Computed properties of Cs5AgI4 (I4/mmm)

This crystal was modelled from Cs5AgBr4 (I4/mmm) by replacing Br by I.

How was it computed?
The geometry is from r2SCAN (our DFT code, 500 eV cutoff) under symmetry constraints. Single-point runs followed with G0W0@r2SCAN (VASP). Values from PBEsol (our DFT code) follow a separate relaxation.

Computing times, on virtual CPUs of a shared AMD EPYC server
Method | k-points | One run
r2SCAN (our DFT code) | 5×5×5 | 73 s on 2 CPUs
PBEsol (our DFT code) | 5×5×5 | 79 s on 1 CPU
r2SCAN-L (VASP) | 5×5×5 | not given
r2SCAN+D4 (our DFT code) | 5×5×5 | 68 s on 1 CPU
HSE06 (our DFT code) | 3×3×3 | 77 s on 4 CPUs
DSH (our DFT code) | 3×3×3 | 1.8 min on 4 CPUs
G0W0@r2SCAN (VASP) | 2×2×2 | not given
One run is the wall time to compute the 10-atom cell from scratch, at fixed geometry with those k-points, plus any analysis of its bands, orbitals and charges, which differs between methods. One run of DSH (our DFT code) leaves out the run for its permittivity.

The G0W0@r2SCAN gap is rough, as its basis and k-mesh aren't fully converged. Spin-orbit coupling is left out of the properties listed below, though the crystal holds I. The formation energy's elemental references include the I2 molecule.

Where are the atoms?
The crystal is tetragonal (I4/mmm). Its primitive cell in POSCAR format:
Cs5AgI4
1.0
0 -5.4905 0
-5.4905 0 0
2.7453 -2.7453 -19.398
I Ag Cs
4 1 5
Direct
0.0998 0.9002 0.8005
0.9002 0.0998 0.1995
0.3004 0.6996 0.3991
0.6996 0.3004 0.6009
0.5 0.5 0
0 0 0
0.2 0.8 0.6
0.8 0.2 0.4
0.401 0.599 0.198
0.599 0.401 0.802

What does the calculation predict?
Property | r2SCAN | G0W0@r2SCAN | PBEsol
Band gap (eV) | 1.98 | 3.77 | 1.72
Formation energy (eV/atom) | −1.485 | n/a | −1.310
Volume per atom (Å³) | 58.48 | n/a | 55.10
Bulk modulus (GPa) | n/a | n/a | 9
Harmonic-mean electron mass (m_e) | 0.526 | n/a | 0.489
Harmonic-mean hole mass (m_e) | 1.02 | n/a | 0.84

In r2SCAN the gap is direct; the valence edge is mainly Ag s.

What is known of its stability?
At 0 K, r2SCAN finds a vibration that is very soft or unstable.